Computed properties of Ge2ScSb3Se8 (C222)

This crystal was modelled from Ge2BiSb3Te8 (C222; itself made from GeSb2Te4 by substitution) by replacing Te by Se, then replacing Bi by Sc.

We optimised the atoms and lattice with plane-wave PBEsol in GPAW, keeping the symmetry. For comparison we relaxed it with the machine-learned potential MACE-MPA-0.

Computing times, on virtual CPUs of a shared server
Method | k-points | One run
PBEsol (GPAW) | 5×5×4 | 3.9 min on 8 CPUs
MACE-MPA-0 | n/a | under 1 s on 1 CPU
One run is the wall time to compute the 14-atom cell from scratch, at fixed geometry with those k-points, plus any analysis of its bands, orbitals and charges, which differs between methods.

A machine-learned potential finds that this structure, once disturbed, distorts and gains at least 20 meV per atom.

The crystal is orthorhombic (C222). Its primitive cell in extended XYZ format, in Å:
14
Lattice="3.9536 -5.5335 0 3.9536 5.5335 0 0 0 7.9162" pbc="T T T"
Ge 0 0 0
Ge 3.954 0 3.958
Sb 1.977 -2.767 1.961
Sb 0 0 3.958
Sb 1.977 2.767 5.956
Se 5.88 -0.063 1.922
Se 3.954 2.684 0
Se 2.027 0.063 1.922
Se 3.954 -2.684 0
Se 2.027 -0.063 5.994
Se 3.954 -2.727 3.958
Se 5.88 0.063 5.994
Se 3.954 2.727 3.958
Sc 3.954 0 0

Sc has 6 Se at 2.68 to 2.72 Å; Ge has 6 Se at 2.73 to 2.85 Å; Sb has 6 Se at 2.79 to 2.87 Å.

Property | Method and value
Band gap (eV) | PBEsol gives 0.13
Formation energy (eV/atom) | PBEsol gives −0.409, MACE-MPA-0 gives −0.395
Volume per atom (Å³) | PBEsol gives 24.74, MACE-MPA-0 gives 25.98

At 0 K, MACE-MPA-0 finds it unstable, with imaginary vibration at the zone centre (down to 102i cm⁻¹).